Trigonal B5P3AsSb from first principles

B5P3AsSb was built from Ga5P3AsSb (R3m; itself made from GaP by substitution) by replacing Ga by B.

Method
Structure relaxed by r2SCAN in the program VASP. Also run on that structure: LAK (VASP). Relaxed separately: PBEsol (VASP) and the machine-learned potential PET-OMAD-S.

Computing times, on virtual CPUs of a shared Intel Xeon server
Method | k-points | One run
r2SCAN (VASP) | 8×8×8 | 5.3 min on 2 CPUs
PBEsol (VASP) | 8×8×8 | 3.7 min on 1 CPU
LAK (VASP) | 8×8×8 | 11 min on 1 CPU
PET-OMAD-S | n/a | under 1 s on 1 CPU
One run is the wall time to compute the 10-atom cell from scratch, at fixed geometry with those k-points, plus any analysis of its bands, orbitals and charges, which differs between methods.

The formation energy's elemental references include orthorhombic P.

Structure
The crystal is trigonal, R3m (No. 160, hexagonal axes), with a = 3.350 Å, c = 41.106 Å. Its sites are P 3a (0, 0, 0.5479), 3a (0, 0, 0.1514), 3a (0, 0, 0.7548); B 3a (0, 0, 0.9954), 3a (0, 0, 0.5954), 3a (0, 0, 0.1992), 3a (0, 0, 0.8027), 3a (0, 0, 0.4066); As 3a (0, 0, 0.9460); Sb 3a (0, 0, 0.3507).

Properties
Property | r2SCAN | PBEsol | PET-OMAD-S | LAK
Band gap (eV) | 0.25 | 0.00 | n/a | 0.51
Formation energy (eV/atom) | −0.139 | −0.086 | −0.108 | n/a
Volume per atom (Å³) | 13.32 | 13.19 | 13.15 | n/a
Bulk modulus (GPa) | n/a | n/a | 141 | n/a

Local-orbital rev-vdW-DF2 in the program CP2K has no result, as it failed a test of convergence.

Stability
At 0 K, PET-OMAD-S finds no imaginary vibration in a supercell of 40 atoms.